Relaxed structures: Mg3VO4

One point defect at a time was put into Mg3VO4: O vacancy (next to 6 Mg); V-on-Mg antisite; V vacancy. The perfect cell has 32 atoms. Its lattice was held, and the atoms relaxed.

Mg3VO4 (Pm-3m), spin-polarized, relaxed in r2SCAN (VASP):
{"group": "Pm-3m", "cell": {"a": 4.232}, "sites": [["Mg", "3c", 0, 0.5, 0.5], ["O", "1b", 0.5, 0.5, 0.5], ["O", "3d", 0, 0, 0.5], ["V", "1a", 0, 0, 0]]}

A neutral O vacancy (next to 6 Mg) in Mg3VO4 (Pm-3m), 32-atom cell, spin-polarized, relaxed in r2SCAN (VASP):
{"group": "P4/mmm", "cell": {"a": 5.985, "c": 8.464}, "sites": [["Mg", "2g", 0, 0, 0.2525], ["Mg", "2h", 0.5, 0.5, 0.2512], ["Mg", "4j", 0.2516, 0.2516, 0], ["Mg", "4k", 0.2506, 0.2506, 0.5], ["O", "1b", 0, 0, 0.5], ["O", "1c", 0.5, 0.5, 0], ["O", "1d", 0.5, 0.5, 0.5], ["O", "2e", 0, 0.5, 0.5], ["O", "2f", 0, 0.5, 0], ["O", "8r", 0.2511, 0.2511, 0.2512], ["V", "4i", 0, 0.5, 0.2498]]}

A neutral O vacancy (next to 6 Mg) in Mg3VO4 (Pm-3m), 32-atom cell, spin-polarized, relaxed in PBEsol (VASP):
{"group": "P4/mmm", "cell": {"a": 5.968, "c": 8.44}, "sites": [["Mg", "2g", 0, 0, 0.2519], ["Mg", "2h", 0.5, 0.5, 0.251], ["Mg", "4j", 0.2511, 0.2511, 0], ["Mg", "4k", 0.2505, 0.2505, 0.5], ["O", "1b", 0, 0, 0.5], ["O", "1c", 0.5, 0.5, 0], ["O", "1d", 0.5, 0.5, 0.5], ["O", "2e", 0, 0.5, 0.5], ["O", "2f", 0, 0.5, 0], ["O", "8r", 0.2511, 0.2511, 0.2512], ["V", "4i", 0, 0.5, 0.2498]]}

A neutral V-on-Mg antisite in Mg3VO4 (Pm-3m), 32-atom cell, spin-polarized, relaxed in r2SCAN (VASP):
{"group": "C2/m", "cell": {"a": 8.464, "b": 8.464, "c": 8.464, "beta": 90.0}, "sites": [["Mg", "2b", 0, 0.5, 0], ["Mg", "2c", 0, 0, 0.5], ["Mg", "2d", 0, 0.5, 0.5], ["Mg", "4e", 0.25, 0.25, 0], ["Mg", "4f", 0.25, 0.25, 0.5], ["Mg", "8j", 0.0018, 0.2505, 0.2503], ["O", "4g", 0, 0.2542, 0], ["O", "4h", 0, 0.2506, 0.5], ["O", "4i", 0.0038, 0.5, 0.2505], ["O", "4i", 0.0041, 0, 0.2553], ["O", "4i", 0.2452, 0.5, 0.9968], ["O", "4i", 0.2498, 0, 0.5028], ["O", "8j", 0.2483, 0.2497, 0.7503], ["V", "2a", 0, 0, 0], ["V", "4i", 0.2454, 0, 0.7536], ["V", "4i", 0.2461, 0.5, 0.747]]}

A neutral V-on-Mg antisite in Mg3VO4 (Pm-3m), 32-atom cell, spin-polarized, relaxed in PBEsol (VASP):
{"group": "C2/m", "cell": {"a": 8.44, "b": 8.44, "c": 8.44, "beta": 90.0}, "sites": [["Mg", "2b", 0, 0.5, 0], ["Mg", "2c", 0, 0, 0.5], ["Mg", "2d", 0, 0.5, 0.5], ["Mg", "4e", 0.25, 0.25, 0], ["Mg", "4f", 0.25, 0.25, 0.5], ["Mg", "8j", 0.0027, 0.2503, 0.2498], ["O", "4g", 0, 0.2532, 0], ["O", "4h", 0, 0.2505, 0.5], ["O", "4i", 0.0065, 0.5, 0.2495], ["O", "4i", 0.007, 0, 0.254], ["O", "4i", 0.2463, 0.5, 0.9945], ["O", "4i", 0.2492, 0, 0.5049], ["O", "8j", 0.2473, 0.2496, 0.7505], ["V", "2a", 0, 0, 0], ["V", "4i", 0.2415, 0, 0.7569], ["V", "4i", 0.2445, 0.5, 0.7463]]}

A neutral V vacancy in Mg3VO4 (Pm-3m), 32-atom cell, spin-polarized, relaxed in r2SCAN (VASP):
{"group": "P4/mmm", "cell": {"a": 5.985, "c": 8.464}, "sites": [["Mg", "2e", 0, 0.5, 0.5], ["Mg", "2f", 0, 0.5, 0], ["Mg", "8r", 0.2449, 0.2449, 0.2418], ["O", "2g", 0, 0, 0.2657], ["O", "2h", 0.5, 0.5, 0.249], ["O", "4i", 0, 0.5, 0.2495], ["O", "4j", 0.2666, 0.2666, 0], ["O", "4k", 0.2485, 0.2485, 0.5], ["V", "1b", 0, 0, 0.5], ["V", "1c", 0.5, 0.5, 0], ["V", "1d", 0.5, 0.5, 0.5]]}

A neutral V vacancy in Mg3VO4 (Pm-3m), 32-atom cell, spin-polarized, relaxed in PBEsol (VASP):
{"group": "P4/mmm", "cell": {"a": 5.968, "c": 8.44}, "sites": [["Mg", "2e", 0, 0.5, 0.5], ["Mg", "2f", 0, 0.5, 0], ["Mg", "8r", 0.2451, 0.2451, 0.2427], ["O", "2g", 0, 0, 0.2659], ["O", "2h", 0.5, 0.5, 0.2486], ["O", "4i", 0, 0.5, 0.2497], ["O", "4j", 0.267, 0.267, 0], ["O", "4k", 0.2487, 0.2487, 0.5], ["V", "1b", 0, 0, 0.5], ["V", "1c", 0.5, 0.5, 0], ["V", "1d", 0.5, 0.5, 0.5]]}
